Relaxed structures: NbW4MoC6

One point defect at a time was put into NbW4MoC6: Mo-on-W antisite (site 1 of 2); W vacancy (site 2 of 2); Mo-on-W antisite (site 2 of 2). The perfect cell has 48 atoms. Its lattice was held, and the atoms relaxed.

NbW4MoC6 (P-6m2), relaxed in r2SCAN:
{"group": "P-6m2", "cell": {"a": 2.931, "c": 17.054}, "sites": [["C", "2i", "2/3", "1/3", 0.0826], ["C", "2i", "2/3", "1/3", 0.2476], ["C", "2i", "2/3", "1/3", 0.4114], ["Mo", "1a", 0, 0, 0], ["Nb", "1b", 0, 0, 0.5], ["W", "2g", 0, 0, 0.1655], ["W", "2g", 0, 0, 0.3318]]}

A neutral Mo-on-W antisite (site 1 of 2) in NbW4MoC6 (P-6m2), 48-atom cell, relaxed in r2SCAN:
{"group": "P3m1", "cell": {"a": 5.863, "c": 17.054}, "sites": [["C", "1b", "1/3", "2/3", 0.0827], ["C", "1b", "1/3", "2/3", 0.2475], ["C", "1b", "1/3", "2/3", 0.4114], ["C", "1b", "1/3", "2/3", 0.5886], ["C", "1b", "1/3", "2/3", 0.7526], ["C", "1b", "1/3", "2/3", 0.9172], ["C", "3d", 0.3331, 0.1666, 0.5888], ["C", "3d", 0.3333, 0.1666, 0.0825], ["C", "3d", 0.3333, 0.1667, 0.4114], ["C", "3d", 0.3333, 0.1667, 0.2476], ["C", "3d", 0.3344, 0.1672, 0.7524], ["C", "3d", 0.3347, 0.1673, 0.9174], ["Mo", "1a", 0, 0, 0.8345], ["Mo", "1a", 0, 0, 0.9997], ["Mo", "3d", 0.0001, 0.5001, 0.9999], ["Nb", "1a", 0, 0, 0.5001], ["Nb", "3d", 0.5, 0, 0.5], ["W", "1a", 0, 0, 0.1654], ["W", "1a", 0, 0, 0.3318], ["W", "1a", 0, 0, 0.6685], ["W", "3d", 0.0002, 0.5001, 0.6683], ["W", "3d", 0.5, 0, 0.3318], ["W", "3d", 0.5, 0, 0.1655], ["W", "3d", 0.5005, 0.001, 0.8345]]}

A neutral Mo-on-W antisite (site 1 of 2) in NbW4MoC6 (P-6m2), 48-atom cell, relaxed in PBEsol:
{"group": "P3m1", "cell": {"a": 5.83, "c": 16.994}, "sites": [["C", "1b", "1/3", "2/3", 0.0825], ["C", "1b", "1/3", "2/3", 0.2477], ["C", "1b", "1/3", "2/3", 0.4118], ["C", "1b", "1/3", "2/3", 0.5883], ["C", "1b", "1/3", "2/3", 0.7524], ["C", "1b", "1/3", "2/3", 0.9174], ["C", "3d", 0.3331, 0.1666, 0.5884], ["C", "3d", 0.3332, 0.1666, 0.0823], ["C", "3d", 0.3333, 0.1667, 0.2477], ["C", "3d", 0.3333, 0.1667, 0.4117], ["C", "3d", 0.3341, 0.167, 0.7523], ["C", "3d", 0.3343, 0.1671, 0.9175], ["Mo", "1a", 0, 0, 0.8346], ["Mo", "1a", 0, 0, 0.9997], ["Mo", "3d", 0.0002, 0.5001, 0.9999], ["Nb", "1a", 0, 0, 0.5001], ["Nb", "3d", 0.5, 0, 0.5], ["W", "1a", 0, 0, 0.1653], ["W", "1a", 0, 0, 0.3318], ["W", "1a", 0, 0, 0.6685], ["W", "3d", 0.0002, 0.5001, 0.6683], ["W", "3d", 0.5, 0, 0.3318], ["W", "3d", 0.5, 0, 0.1654], ["W", "3d", 0.5004, 0.0008, 0.8345]]}

A neutral W vacancy (site 2 of 2) in NbW4MoC6 (P-6m2), 48-atom cell, relaxed in r2SCAN:
{"group": "P3m1", "cell": {"a": 5.863, "c": 17.054}, "sites": [["C", "1b", "1/3", "2/3", 0.0815], ["C", "1b", "1/3", "2/3", 0.2512], ["C", "1b", "1/3", "2/3", 0.4077], ["C", "1b", "1/3", "2/3", 0.5899], ["C", "1b", "1/3", "2/3", 0.7518], ["C", "1b", "1/3", "2/3", 0.9178], ["C", "3d", 0.3321, 0.1661, 0.5866], ["C", "3d", 0.3324, 0.1662, 0.9179], ["C", "3d", 0.3325, 0.1662, 0.7519], ["C", "3d", 0.333, 0.1665, 0.0844], ["C", "3d", 0.3495, 0.1747, 0.2454], ["C", "3d", 0.3589, 0.1794, 0.4132], ["Mo", "1a", 0, 0, 0.0017], ["Mo", "3d", 0.0002, 0.5001, 0.0008], ["Nb", "1a", 0, 0, 0.4923], ["Nb", "3d", 0.0036, 0.5018, 0.4992], ["W", "1a", 0, 0, 0.1716], ["W", "1a", 0, 0, 0.6662], ["W", "1a", 0, 0, 0.8344], ["W", "3d", 0.0001, 0.5001, 0.8344], ["W", "3d", 0.0005, 0.5003, 0.1667], ["W", "3d", 0.5002, 0.0004, 0.6676], ["W", "3d", 0.5078, 0.0156, 0.3324]]}

A neutral W vacancy (site 2 of 2) in NbW4MoC6 (P-6m2), 48-atom cell, relaxed in PBEsol:
{"group": "P3m1", "cell": {"a": 5.83, "c": 16.994}, "sites": [["C", "1b", "1/3", "2/3", 0.0815], ["C", "1b", "1/3", "2/3", 0.2509], ["C", "1b", "1/3", "2/3", 0.4085], ["C", "1b", "1/3", "2/3", 0.5895], ["C", "1b", "1/3", "2/3", 0.7516], ["C", "1b", "1/3", "2/3", 0.9179], ["C", "3d", 0.3319, 0.166, 0.5863], ["C", "3d", 0.3324, 0.1662, 0.7518], ["C", "3d", 0.3324, 0.1662, 0.918], ["C", "3d", 0.3327, 0.1664, 0.0842], ["C", "3d", 0.3489, 0.1745, 0.2457], ["C", "3d", 0.3591, 0.1795, 0.4136], ["Mo", "1a", 0, 0, 0.0016], ["Mo", "3d", 0.0001, 0.5001, 0.0008], ["Nb", "1a", 0, 0, 0.4926], ["Nb", "3d", 0.0032, 0.5016, 0.4993], ["W", "1a", 0, 0, 0.1712], ["W", "1a", 0, 0, 0.6662], ["W", "1a", 0, 0, 0.8345], ["W", "3d", 0.0001, 0.5001, 0.8345], ["W", "3d", 0.0005, 0.5003, 0.1665], ["W", "3d", 0.5002, 0.0004, 0.6676], ["W", "3d", 0.5068, 0.0135, 0.3324]]}

A neutral Mo-on-W antisite (site 2 of 2) in NbW4MoC6 (P-6m2), 48-atom cell, relaxed in r2SCAN:
{"group": "P3m1", "cell": {"a": 5.863, "c": 17.054}, "sites": [["C", "1b", "1/3", "2/3", 0.0826], ["C", "1b", "1/3", "2/3", 0.2478], ["C", "1b", "1/3", "2/3", 0.4112], ["C", "1b", "1/3", "2/3", 0.5886], ["C", "1b", "1/3", "2/3", 0.7524], ["C", "1b", "1/3", "2/3", 0.9174], ["C", "3d", 0.3332, 0.1666, 0.0827], ["C", "3d", 0.3332, 0.1666, 0.5886], ["C", "3d", 0.3333, 0.1667, 0.7524], ["C", "3d", 0.3333, 0.1667, 0.9174], ["C", "3d", 0.3344, 0.1672, 0.2476], ["C", "3d", 0.3346, 0.1673, 0.4113], ["Mo", "1a", 0, 0, 0.0001], ["Mo", "1a", 0, 0, 0.3317], ["Mo", "3d", 0.5, 0, 0], ["Nb", "1a", 0, 0, 0.4997], ["Nb", "3d", 0.0002, 0.5001, 0.5], ["W", "1a", 0, 0, 0.1658], ["W", "1a", 0, 0, 0.6681], ["W", "1a", 0, 0, 0.8345], ["W", "3d", 0.0002, 0.5001, 0.1656], ["W", "3d", 0.5, 0, 0.8345], ["W", "3d", 0.5, 0, 0.6682], ["W", "3d", 0.5004, 0.0009, 0.3318]]}

A neutral Mo-on-W antisite (site 2 of 2) in NbW4MoC6 (P-6m2), 48-atom cell, relaxed in PBEsol:
{"group": "P3m1", "cell": {"a": 5.83, "c": 16.994}, "sites": [["C", "1b", "1/3", "2/3", 0.0825], ["C", "1b", "1/3", "2/3", 0.2479], ["C", "1b", "1/3", "2/3", 0.4116], ["C", "1b", "1/3", "2/3", 0.5882], ["C", "1b", "1/3", "2/3", 0.7522], ["C", "1b", "1/3", "2/3", 0.9176], ["C", "3d", 0.3332, 0.1666, 0.0826], ["C", "3d", 0.3332, 0.1666, 0.5882], ["C", "3d", 0.3333, 0.1667, 0.9176], ["C", "3d", 0.3333, 0.1667, 0.7522], ["C", "3d", 0.3341, 0.167, 0.2478], ["C", "3d", 0.3342, 0.1671, 0.4116], ["Mo", "1a", 0, 0, 0.0001], ["Mo", "1a", 0, 0, 0.3317], ["Mo", "3d", 0.5, 0, 0], ["Nb", "1a", 0, 0, 0.4997], ["Nb", "3d", 0.0002, 0.5001, 0.5], ["W", "1a", 0, 0, 0.1657], ["W", "1a", 0, 0, 0.6681], ["W", "1a", 0, 0, 0.8346], ["W", "3d", 0.0002, 0.5001, 0.1655], ["W", "3d", 0.5, 0, 0.8346], ["W", "3d", 0.5, 0, 0.6681], ["W", "3d", 0.5004, 0.0008, 0.3319]]}
